Relaxed structures: In3AlP3As

In In3AlP3As, every P atom was replaced by N or Sb. Each began in the structure of In3AlP3As, and the atoms and the lattice relaxed within its symmetry.

In3AlN3As (Pm), relaxed in PBE (VASP):
{"group": "Pm", "cell": {"a": 5.936, "b": 3.701, "c": 6.346, "beta": 91.65}, "sites": [["Al", "1a", 0.4728, 0, 0.877], ["As", "1b", 0.6243, 0.5, 0.6842], ["In", "1a", 0.9828, 0, 0.1589], ["In", "1b", 0.0639, 0.5, 0.6676], ["In", "1b", 0.4823, 0.5, 0.2963], ["N", "1a", 0.1565, 0, 0.8501], ["N", "1a", 0.6067, 0, 0.1468], ["N", "1b", 0.1107, 0.5, 0.319]]}
